Relaxed structures: GeSi7

One point defect at a time was put into GeSi7: Si vacancy (site 1 of 5); H interstitial; Li interstitial. The perfect cell has 32 atoms. Its lattice was held, and the atoms relaxed.

A neutral Si vacancy (site 1 of 5) in GeSi7 (Amm2), 32-atom cell, relaxed in PBEsol (GPAW):
31
Lattice="0 -7.7429 0 0 3.8714 -7.7343 10.9224 0 0" pbc="T T T"
Si 7.033 -1.936 -6.024
Si 5.591 -3.831 -5.918
Si 10.921 -3.842 -5.903
Si 1.406 -1.936 -5.858
Si 5.591 -0.04 -5.918
Si 10.921 -0.03 -5.903
Si 1.348 1.936 -5.911
Si 6.878 1.936 -5.858
Si 8.258 -1.936 -3.969
Si 2.74 1.936 -3.974
Ge 4.178 -3.872 -3.929
Si 9.62 -3.871 -3.93
Si 2.74 -1.936 -3.885
Ge 4.178 0 -3.929
Si 9.62 0 -3.93
Si 8.258 1.936 -3.89
Si 1.406 -5.807 -2.001
Si 10.921 -3.901 -1.957
Si 6.878 -1.936 -2.001
Si 10.921 0.03 -1.957
Si 5.592 -3.912 -1.941
Si 1.348 -1.936 -1.948
Si 5.592 0.041 -1.941
Si 7.034 -5.807 -1.835
Ge 9.343 -7.496 -0.063
Si 2.783 -5.807 -0.062
Ge 9.343 -4.118 -0.063
Si 4.153 -3.872 -0.062
Si 2.78 -1.936 -0.062
Si 8.249 -1.936 -0.062
Si 4.153 0.001 -0.062

A neutral H interstitial in GeSi7 (Amm2), 32-atom cell, relaxed in PBEsol (GPAW):
33
Lattice="0 -7.7429 0 0 3.8714 -7.7343 10.9224 0 0" pbc="T T T"
H 2.072 -1.936 -6.789
Si 5.51 -3.866 -5.859
Si 5.51 -0.006 -5.859
Si 10.897 -3.935 -5.777
Si 6.856 -1.936 -5.83
Si 10.897 0.064 -5.777
Si 1.397 1.936 -5.835
Si 6.845 1.936 -5.831
Si 1.118 -1.936 -5.463
Ge 4.123 -3.877 -3.91
Si 9.548 -3.896 -3.868
Si 8.239 -1.936 -3.916
Ge 4.123 0.006 -3.91
Si 9.548 0.024 -3.868
Si 2.728 1.936 -3.923
Si 8.168 1.936 -3.867
Si 2.746 -1.936 -3.818
Si 1.362 -5.807 -2.035
Si 0.035 -3.866 -1.982
Si 5.525 -3.848 -1.967
Si 6.889 -1.936 -1.992
Si 0.035 -0.005 -1.982
Si 5.525 -0.023 -1.967
Si 6.821 -5.807 -1.942
Si 1.379 -1.936 -1.933
Si 3.008 -5.807 -0.382
Si 4.175 -3.812 -0.058
Si 4.175 -0.06 -0.058
Si 8.174 -5.807 -0.03
Ge 9.57 -3.877 -0.032
Si 2.743 -1.936 -0.02
Si 8.182 -1.936 -0.031
Ge 9.57 0.006 -0.032

A neutral Li interstitial in GeSi7 (Amm2), 32-atom cell, relaxed in PBEsol (GPAW):
33
Lattice="0 -7.7429 0 0 3.8714 -7.7343 10.9224 0 0" pbc="T T T"
Ge 9.557 -3.859 -7.729
Ge 9.557 -0.013 -7.729
Si 2.731 1.936 -7.715
Si 0.017 -3.874 -5.774
Si 5.527 -3.931 -5.83
Si 1.35 -1.936 -5.8
Li 4.087 -1.936 -5.786
Si 6.837 -1.936 -5.802
Si 0.017 0.002 -5.774
Si 5.527 0.059 -5.83
Si 1.354 1.936 -5.803
Si 6.913 1.936 -5.801
Ge 4.096 -3.88 -3.852
Si 9.556 -3.86 -3.871
Si 8.186 -1.936 -3.863
Ge 4.096 0.009 -3.852
Si 9.556 -0.012 -3.871
Si 2.692 1.936 -3.889
Si 8.22 -5.807 -3.841
Si 2.639 -1.936 -3.799
Si 1.328 -5.807 -1.989
Si 0 -3.87 -1.959
Si 0 -0.001 -1.959
Si 6.825 -5.807 -1.936
Si 5.493 -3.871 -1.906
Si 1.329 -1.936 -1.877
Si 6.826 -1.936 -1.932
Si 5.493 0 -1.906
Si 2.679 -5.807 -0.071
Si 8.149 -5.807 -0.006
Si 4.095 -3.865 -0.011
Si 8.185 -1.936 -0.026
Si 4.095 -0.007 -0.011
